Relaxed structures: CdSiP2

In CdSiP2, every Cd atom was replaced by Sn or Pb. Each began in the structure of CdSiP2, and the atoms and the lattice relaxed within its symmetry.

CdSiP2 (I-42d), relaxed in MS1 (VASP):
{"group": "I-42d", "cell": {"a": 5.695, "c": 10.524}, "sites": [["Cd", "4a", 0, 0, 0], ["P", "8d", 0.203, 0.75, 0.625], ["Si", "4b", 0, 0, 0.5]]}

CdSiP2 (I-42d), relaxed in LAK (VASP):
{"group": "I-42d", "cell": {"a": 5.777, "c": 10.526}, "sites": [["Cd", "4a", 0, 0, 0], ["P", "8d", 0.1986, 0.75, 0.625], ["Si", "4b", 0, 0, 0.5]]}

SnSiP2 (I-42d), unstable to distortion according to a learned potential, relaxed in MS1 (VASP):
{"group": "I-42d", "cell": {"a": 6.576, "c": 7.999}, "sites": [["P", "8d", 0.175, 0.75, 0.625], ["Si", "4b", 0, 0, 0.5], ["Sn", "4a", 0, 0, 0]]}

SnSiP2 (I-42d), unstable to distortion according to a learned potential, relaxed in LAK (VASP):
{"group": "I-42d", "cell": {"a": 6.541, "c": 8.708}, "sites": [["P", "8d", 0.1706, 0.75, 0.625], ["Si", "4b", 0, 0, 0.5], ["Sn", "4a", 0, 0, 0]]}

PbSiP2 (I-42d), unstable to distortion according to a learned potential, relaxed in MS1 (VASP):
{"group": "I-42d", "cell": {"a": 6.682, "c": 8.147}, "sites": [["P", "8d", 0.1639, 0.75, 0.625], ["Pb", "4a", 0, 0, 0], ["Si", "4b", 0, 0, 0.5]]}

PbSiP2 (I-42d), unstable to distortion according to a learned potential, relaxed in LAK (VASP):
{"group": "I-42d", "cell": {"a": 6.697, "c": 8.542}, "sites": [["P", "8d", 0.1592, 0.75, 0.625], ["Pb", "4a", 0, 0, 0], ["Si", "4b", 0, 0, 0.5]]}

PbSiP2 (I-42d), held on the lattice of CdSiP2, relaxed in r2SCAN (VASP):
{"group": "I-42d", "cell": {"a": 5.693, "c": 10.472}, "sites": [["P", "8d", 0.1675, 0.75, 0.625], ["Pb", "4a", 0, 0, 0], ["Si", "4b", 0, 0, 0.5]]}

PbSiP2 (I-42d), held on the lattice of CdSiP2, relaxed in PBEsol (Quantum ESPRESSO):
{"group": "I-42d", "cell": {"a": 5.64, "c": 10.484}, "sites": [["P", "8d", 0.1716, 0.75, 0.625], ["Pb", "4a", 0, 0, 0], ["Si", "4b", 0, 0, 0.5]]}

PbSiP2 (I-42d), held on the lattice of CdSiP2, relaxed in MS1 (VASP):
{"group": "I-42d", "cell": {"a": 5.695, "c": 10.523}, "sites": [["P", "8d", 0.1678, 0.75, 0.625], ["Pb", "4a", 0, 0, 0], ["Si", "4b", 0, 0, 0.5]]}

PbSiP2 (I-42d), held on the lattice of CdSiP2, relaxed in LAK (VASP):
{"group": "I-42d", "cell": {"a": 5.777, "c": 10.524}, "sites": [["P", "8d", 0.1633, 0.75, 0.625], ["Pb", "4a", 0, 0, 0], ["Si", "4b", 0, 0, 0.5]]}
